Relaxed structures: NbW3S6Se2

One point defect at a time was put into NbW3S6Se2: Se-on-S antisite (site 1 of 3); Se vacancy; W vacancy (site 2 of 2). The perfect cell has 36 atoms. Its lattice was held, and the atoms relaxed.

NbW3S6Se2 (P-6m2), relaxed in r2SCAN+rVV10 (our DFT code):
{"group": "P-6m2", "cell": {"a": 3.233, "c": 25.223}, "sites": [["Nb", "1f", "2/3", "1/3", 0.5], ["S", "2h", "1/3", "2/3", 0.0611], ["S", "2i", "2/3", "1/3", 0.1843], ["S", "2i", "2/3", "1/3", 0.3066], ["Se", "2h", "1/3", "2/3", 0.4307], ["W", "1e", "2/3", "1/3", 0], ["W", "2h", "1/3", "2/3", 0.2455]]}

NbW3S6Se2 (P-6m2), relaxed in rVV10 (our DFT code):
{"group": "P-6m2", "cell": {"a": 3.276, "c": 25.29}, "sites": [["Nb", "1f", "2/3", "1/3", 0.5], ["S", "2h", "1/3", "2/3", 0.0618], ["S", "2i", "2/3", "1/3", 0.1829], ["S", "2i", "2/3", "1/3", 0.3065], ["Se", "2h", "1/3", "2/3", 0.4296], ["W", "1e", "2/3", "1/3", 0], ["W", "2h", "1/3", "2/3", 0.2447]]}

NbW3S6Se2 (P-6m2), relaxed in rev-vdW-DF2 (CP2K):
{"group": "P-6m2", "cell": {"a": 3.235, "c": 25.278}, "sites": [["Nb", "1d", "1/3", "2/3", 0.5], ["S", "2h", "1/3", "2/3", 0.1825], ["S", "2h", "1/3", "2/3", 0.3057], ["S", "2i", "2/3", "1/3", 0.0616], ["Se", "2i", "2/3", "1/3", 0.4292], ["W", "1c", "1/3", "2/3", 0], ["W", "2i", "2/3", "1/3", 0.2441]]}

A neutral Se-on-S antisite (site 1 of 3) in NbW3S6Se2 (P-6m2), 36-atom cell, relaxed in r2SCAN+rVV10 (our DFT code):
{"group": "P31m", "cell": {"a": 5.6, "c": 25.223}, "sites": [["Nb", "3c", 0, 0.3333, 0.4996], ["S", "1a", 0, 0, 0.0617], ["S", "2b", "1/3", "2/3", 0.0632], ["S", "2b", "1/3", "2/3", 0.9407], ["S", "3c", 0, 0.3332, 0.6923], ["S", "3c", 0, 0.3332, 0.1849], ["S", "3c", 0, 0.3334, 0.3071], ["S", "3c", 0, 0.3339, 0.8145], ["Se", "1a", 0, 0, 0.4304], ["Se", "1a", 0, 0, 0.5689], ["Se", "1a", 0, 0, 0.9345], ["Se", "2b", "1/3", "2/3", 0.4304], ["Se", "2b", "1/3", "2/3", 0.5689], ["W", "1a", 0, 0, 0.246], ["W", "1a", 0, 0, 0.7534], ["W", "2b", "1/3", "2/3", 0.246], ["W", "2b", "1/3", "2/3", 0.7533], ["W", "3c", 0, 0.3371, 0.0018]]}

A neutral Se-on-S antisite (site 1 of 3) in NbW3S6Se2 (P-6m2), 36-atom cell, relaxed in rVV10 (our DFT code):
{"group": "P31m", "cell": {"a": 5.675, "c": 25.29}, "sites": [["Nb", "3c", 0, 0.3334, 0.5004], ["S", "1a", 0, 0, 0.9375], ["S", "2b", "1/3", "2/3", 0.0599], ["S", "2b", "1/3", "2/3", 0.936], ["S", "3c", 0, 0.3332, 0.3078], ["S", "3c", 0, 0.3332, 0.8166], ["S", "3c", 0, 0.3334, 0.6929], ["S", "3c", 0, 0.334, 0.1842], ["Se", "1a", 0, 0, 0.0665], ["Se", "1a", 0, 0, 0.43], ["Se", "1a", 0, 0, 0.5707], ["Se", "2b", "1/3", "2/3", 0.43], ["Se", "2b", "1/3", "2/3", 0.5707], ["W", "1a", 0, 0, 0.2459], ["W", "1a", 0, 0, 0.7547], ["W", "2b", "1/3", "2/3", 0.246], ["W", "2b", "1/3", "2/3", 0.7547], ["W", "3c", 0, 0.3372, 0.9981]]}

A neutral Se vacancy in NbW3S6Se2 (P-6m2), 36-atom cell, relaxed in r2SCAN+rVV10 (our DFT code):
{"group": "P31m", "cell": {"a": 5.6, "c": 25.223}, "sites": [["Nb", "3c", 0, 0.3358, 0.5003], ["S", "1a", 0, 0, 0.0611], ["S", "1a", 0, 0, 0.9389], ["S", "2b", "1/3", "2/3", 0.0611], ["S", "2b", "1/3", "2/3", 0.9389], ["S", "3c", 0, 0.333, 0.3063], ["S", "3c", 0, 0.3333, 0.6939], ["S", "3c", 0, 0.3333, 0.8161], ["S", "3c", 0, 0.3335, 0.1841], ["Se", "1a", 0, 0, 0.5696], ["Se", "2b", "1/3", "2/3", 0.4295], ["Se", "2b", "1/3", "2/3", 0.5696], ["W", "1a", 0, 0, 0.2451], ["W", "1a", 0, 0, 0.755], ["W", "2b", "1/3", "2/3", 0.2452], ["W", "2b", "1/3", "2/3", 0.755], ["W", "3c", 0, 0.3333, 0]]}

A neutral Se vacancy in NbW3S6Se2 (P-6m2), 36-atom cell, relaxed in rVV10 (our DFT code):
{"group": "P31m", "cell": {"a": 5.675, "c": 25.29}, "sites": [["Nb", "3c", 0, 0.3327, 0.5003], ["S", "1a", 0, 0, 0.0617], ["S", "1a", 0, 0, 0.938], ["S", "2b", "1/3", "2/3", 0.0617], ["S", "2b", "1/3", "2/3", 0.938], ["S", "3c", 0, 0.333, 0.6932], ["S", "3c", 0, 0.3333, 0.1827], ["S", "3c", 0, 0.3333, 0.3064], ["S", "3c", 0, 0.3334, 0.8169], ["Se", "1a", 0, 0, 0.4292], ["Se", "2b", "1/3", "2/3", 0.4303], ["Se", "2b", "1/3", "2/3", 0.572], ["W", "1a", 0, 0, 0.2445], ["W", "1a", 0, 0, 0.7551], ["W", "2b", "1/3", "2/3", 0.2445], ["W", "2b", "1/3", "2/3", 0.755], ["W", "3c", 0, 0.3333, 0.9999]]}

A neutral W vacancy (site 2 of 2) in NbW3S6Se2 (P-6m2), 36-atom cell, relaxed in r2SCAN+rVV10 (our DFT code):
{"group": "P321", "cell": {"a": 5.6, "c": 25.223}, "sites": [["Nb", "1a", 0, 0, 0], ["Nb", "2d", "1/3", "2/3", 0], ["S", "2c", 0, 0, 0.1944], ["S", "2c", 0, 0, 0.3167], ["S", "2d", "1/3", "2/3", 0.1943], ["S", "2d", "1/3", "2/3", 0.3165], ["S", "2d", "1/3", "2/3", 0.6833], ["S", "2d", "1/3", "2/3", 0.8056], ["S", "6g", 0.0143, 0.6591, 0.4404], ["Se", "6g", 0, 0.6667, 0.0693], ["W", "2d", "1/3", "2/3", 0.5127], ["W", "6g", 0.0001, 0.6667, 0.7445]]}

A neutral W vacancy (site 2 of 2) in NbW3S6Se2 (P-6m2), 36-atom cell, relaxed in rVV10 (our DFT code):
{"group": "P321", "cell": {"a": 5.675, "c": 25.29}, "sites": [["Nb", "1b", 0, 0, 0.5], ["Nb", "2d", "1/3", "2/3", 0.5], ["S", "2c", 0, 0, 0.182], ["S", "2c", 0, 0, 0.3058], ["S", "2d", "1/3", "2/3", 0.1821], ["S", "2d", "1/3", "2/3", 0.3058], ["S", "2d", "1/3", "2/3", 0.6942], ["S", "2d", "1/3", "2/3", 0.8177], ["S", "6g", 0.0144, 0.6604, 0.9398], ["Se", "6g", 0, 0.6667, 0.5705], ["W", "2d", "1/3", "2/3", 0.0132], ["W", "6g", 0.0001, 0.6667, 0.244]]}

A neutral W vacancy (site 2 of 2) in NbW3S6Se2 (P-6m2), 36-atom cell, relaxed in rev-vdW-DF2 (CP2K):
{"group": "P321", "cell": {"a": 5.603, "c": 25.278}, "sites": [["Nb", "1b", 0, 0, 0.5], ["Nb", "2d", "1/3", "2/3", 0.5], ["S", "2c", 0, 0, 0.1812], ["S", "2c", 0, 0, 0.3046], ["S", "2d", "1/3", "2/3", 0.1812], ["S", "2d", "1/3", "2/3", 0.3046], ["S", "2d", "1/3", "2/3", 0.6954], ["S", "2d", "1/3", "2/3", 0.8185], ["S", "6g", 0.0139, 0.6619, 0.94], ["Se", "6g", 0, 0.6667, 0.5709], ["W", "2d", "1/3", "2/3", 0.0121], ["W", "6g", 0.0001, 0.6667, 0.243]]}
